Relaxed structures: TiVO4

Biaxial strain was applied to TiVO4 in the (110) plane. Positive strain is tensile. The atoms and the rest of the lattice relaxed, so that the only stress is the imposed one.

TiVO4 (I-4m2), +0.75% biaxial strain in the (110) plane, spin-polarized, relaxed in PBEsol (VASP):
{"group": "F222", "cell": {"a": 5.254, "b": 5.335, "c": 9.443}, "sites": [["O", "8g", 0, 0, 0.2129], ["O", "8h", 0.25, 0.25, 0.0454], ["Ti", "4a", 0, 0, 0], ["V", "4c", 0.25, 0.25, 0.25]]}

TiVO4 (I-4m2), +1.5% biaxial strain in the (110) plane, spin-polarized, relaxed in PBEsol (VASP):
{"group": "F222", "cell": {"a": 5.212, "b": 5.375, "c": 9.513}, "sites": [["O", "8g", 0, 0, 0.2117], ["O", "8h", 0.25, 0.25, 0.0464], ["Ti", "4a", 0, 0, 0], ["V", "4c", 0.25, 0.25, 0.25]]}

TiVO4 (I-4m2), +2.25% biaxial strain in the (110) plane, spin-polarized, relaxed in PBEsol (VASP):
{"group": "F222", "cell": {"a": 5.17, "b": 5.415, "c": 9.583}, "sites": [["O", "8g", 0, 0, 0.2105], ["O", "8h", 0.25, 0.25, 0.0474], ["Ti", "4a", 0, 0, 0], ["V", "4c", 0.25, 0.25, 0.25]]}

TiVO4 (I-4m2), +2.25% biaxial strain in the (110) plane, other dimensions held, spin-polarized, relaxed in PBEsol (VASP):
{"group": "F222", "cell": {"a": 5.295, "b": 5.415, "c": 9.583}, "sites": [["O", "8g", 0, 0, 0.2103], ["O", "8h", 0.25, 0.25, 0.0472], ["Ti", "4a", 0, 0, 0], ["V", "4c", 0.25, 0.25, 0.25]]}
